Crystal record: LaYSc2Au4In4 (C2/m)

This crystal was built from YScAu2Ga2 (P-3m1) by replacing 50% of the Y by La in an ordered pattern, then replacing Ga by In.

The geometry is from r2SCAN (our DFT code, 500 eV cutoff) under symmetry constraints. Values from the hybrid HSE06 (our DFT code) and PBEsol (our DFT code) follow a separate relaxation.

Computing times, on virtual CPUs of a shared AMD EPYC server
Method | k-points | One run
r2SCAN (our DFT code) | 7×7×7 | 2.9 min on 2 CPUs
PBEsol (our DFT code) | 7×7×7 | 1.8 min on 2 CPUs
r2SCAN+SOC (our DFT code) | 7×7×7 | 3.2 min on 8 CPUs
HSE06 (our DFT code) | 7×7×7 | 2.6 min on 16 CPUs
One run is the wall time to compute the 12-atom cell from scratch, at fixed geometry with those k-points, plus any analysis of its bands, orbitals and charges, which differs between methods.

HSE06 tends to make a metal's bands too wide and its moments too large, so a GGA is often nearer to measurement. The density of states is a broadened average over interpolated bands, and can be 20% or more from the value at the Fermi level itself.

data_LaYSc2Au4In4
_symmetry_space_group_name_H-M 'C2/m'
_symmetry_Int_Tables_number 12
_cell_length_a 16.469
_cell_length_b 4.676
_cell_length_c 8.152
_cell_angle_alpha 90
_cell_angle_beta 119.63
_cell_angle_gamma 90
loop_
_atom_site_label
_atom_site_fract_x
_atom_site_fract_y
_atom_site_fract_z
Sc1 0.2524 0 0.2585
In1 0.3514 0 0.02
In2 0.1382 0 0.4731
La1 0 0 0
Y1 0 0.5 0.5
Au1 0.1395 0 0.8047
Au2 0.6457 0 0.3112

Property | r2SCAN | HSE06 | PBEsol
Formation energy (eV/atom) | −0.749 | −0.729 | −0.681
Volume per atom (Å³) | 22.73 | 22.81 | 21.80
Bulk modulus (GPa) | n/a | n/a | 83
Density of states within 0.4 eV of E_F (states/eV per atom) | 0.55 | 0.43 | 0.66
Shear modulus (GPa) | n/a | n/a | 31
Debye temperature from elasticity (K) | n/a | n/a | 211

It has no band gap in r2SCAN. It has none in HSE06 either. VdW-DF2 in the program VASP disagrees on the volume per atom, giving 25.32 Å³.

At 0 K, PBEsol finds no imaginary vibration at the zone centre, though the machine-learned potential PET-OMAD-S finds a vibration that is very soft or unstable.